LiYSSe (R3m)

LiYSSe was modelled from NaYSSe (R3m) by replacing Na by Li.

VASP relaxed the cell in r2SCAN, with PBE PAW potentials (Li_sv, S, Se, Y_sv), a 520 eV cutoff, Gaussian smearing of 0.02 eV. That geometry also served for G0W0@r2SCAN (VASP).

Computing times, on virtual CPUs of a shared Intel Xeon server
Method | k-points | One run
r2SCAN (VASP) | 8×8×8 | 1.9 min on 1 CPU
LMBJ (VASP) | 8×8×8 | 2.6 min on 1 CPU
revPBE0 (VASP) | 5×5×5 | 5.7 min on 4 CPUs
HSE06 (VASP) | 5×5×5 | 6.8 min on 4 CPUs
G0W0@r2SCAN (VASP) | 4×4×4 | 5.3 min on 12 CPUs
evGW0@PBEsol (VASP) | 4×4×4 | 8.4 min on 12 CPUs
G0W0+BSE (VASP) | 7×7×7 | 17 min on 16 CPUs
One run is the wall time to compute the 4-atom cell from scratch, at fixed geometry with those k-points, plus any analysis of its bands, orbitals and charges, which differs between methods. The time of a method with +BSE in its name includes its semilocal bands and screening, but not the run whose gap it borrows.

The G0W0@r2SCAN gap is rough, as its basis and k-mesh aren't fully converged. The formation energy's elemental references include the S8 molecule. A mobility here is the drift mobility that phonons alone allow, with no impurities, defects or alloy disorder; a Hall mobility can be 0.6 to 2 times that. It is from the Boltzmann equation at the r2SCAN geometry, with bands fitted to a separate HSE06 run and spin–orbit coupling added. The phonons and couplings are PBEsol's, as the program for them takes no meta-GGA. The phonons are adjusted to match the speeds of sound and zone-centre vibrations of r2SCAN (VASP), and PBEsol's permittivity is lowered by a rule tuned to measured ones. In tests with r2SCAN the mobility was 0.7 to 1.2 times the highest measured one for the purest crystals (Si, Ge, GaAs and InP). Across 33 crystals this ratio was typically 1.3, as it was with PBEsol, and between 0.8 and 5 in four cases out of five. A change of under about 10% can be numerical.

Property | Method and value
Band gap (eV) | r2SCAN gives 2.18, G0W0@r2SCAN gives 3.15
Formation energy (eV/atom) | r2SCAN gives −2.060
Volume per atom (Å³) | r2SCAN gives 21.66
Electron mobility at 300 K (mean over directions), in cm²/(V s) | r2SCAN gives 51.5

In r2SCAN the gap is indirect; the valence edge is mainly Se p and S p; the conduction edge is mainly Y d. The self-consistent evGW0@PBEsol in the program VASP gives a band gap of 3.07 eV. The machine-learned potential PET-OMAD-S+D3(BJ) disagrees on the volume per atom, giving 19.81 Å³. Excitons were added by the Bethe-Salpeter equation (G0W0+BSE, in VASP), on r2SCAN bands moved rigidly to the gap of G0W0@r2SCAN. In tests, such excitons' binding energies lay 10 to 90% above those of published calculations. The ions are held still. In a polar crystal their screening weakens the real binding, at times severalfold if it is well under 1 eV. The equation's k-mesh and limited bands can put its refractive index 5% off, or 10% near the absorption edge. Too narrow a borrowed gap puts the excitons too low by as much, and an index too high. In G0W0+BSE, the lowest direct exciton's binding energy is 0.46 eV, the lowest bright exciton's energy is 3.79 eV and the mean refractive index at 589 nm is 2.61. The binding energy counts from the smallest direct gap, and that exciton is dark or weak.

At 0 K, r2SCAN finds no imaginary vibration at the zone centre.

The crystal is trigonal (R3m). Its primitive cell in extended XYZ format, in Å:
4
Lattice="1.9905 3.4476 0 -1.9905 3.4476 0 0 -2.2984 6.314" pbc="T T T"
Li 0 0 0.009
S 0 0 4.744
Se 0 4.597 1.569
Y 0 2.298 3.256